Computed properties of Ti2V2Si3Ni (Pm)

Ti2V2Si3Ni was built from Ti2V2Si3Ge (Pm; itself made from TiSi by substitution) by replacing Ge by Ni.

The geometry is from PBE (VASP, 500 eV cutoff) under symmetry constraints. Values from the machine-learned potential PET-OMat-S follow a separate relaxation.

Computing times, on virtual CPUs of a shared server
Method | k-points | One run
PBE (VASP) | 8×11×6 | 1.9 min on 6 CPUs
r2SCAN (VASP) | 8×11×6 | 6.5 min on 8 CPUs
PET-OMat-S | n/a | under 1 s on 1 CPU
One run is the wall time to compute the 8-atom cell from scratch, at fixed geometry with those k-points, plus any analysis of its bands, orbitals and charges, which differs between methods.

The density of states is a broadened average over interpolated bands, and can be 20% or more from the value at the Fermi level itself. The properties listed below are for a state with no moment on Ni.

The crystal is monoclinic (Pm). Its primitive cell in extended XYZ format, in Å:
8
Lattice="0 -0.1889 5.0063 -3.5567 0 0 0 -6.2799 0.0936" pbc="T T T"
Si 0 -1.815 1.673
Si 0 -5.169 2.859
Si -1.778 -4.48 4.335
Ti -1.778 -3.667 1.8
Ti 0 -5.864 0.389
V 0 -2.727 4.024
V -1.778 -0.624 2.974
Ni -1.778 -1.453 0.313

Property | Method and value
Formation energy (eV/atom) | PBE gives −0.517, PET-OMat-S gives −0.525
Volume per atom (Å³) | PBE gives 13.97, PET-OMat-S gives 13.91
Bulk modulus (GPa) | PET-OMat-S gives 160
Density of states at E_F (states/eV per atom) | PBE gives 0.73

It has no band gap in PBE, and the states at the Fermi level are mainly V d and Ti d.

At 0 K, PET-OMat-S finds no imaginary vibration in a supercell of 64 atoms.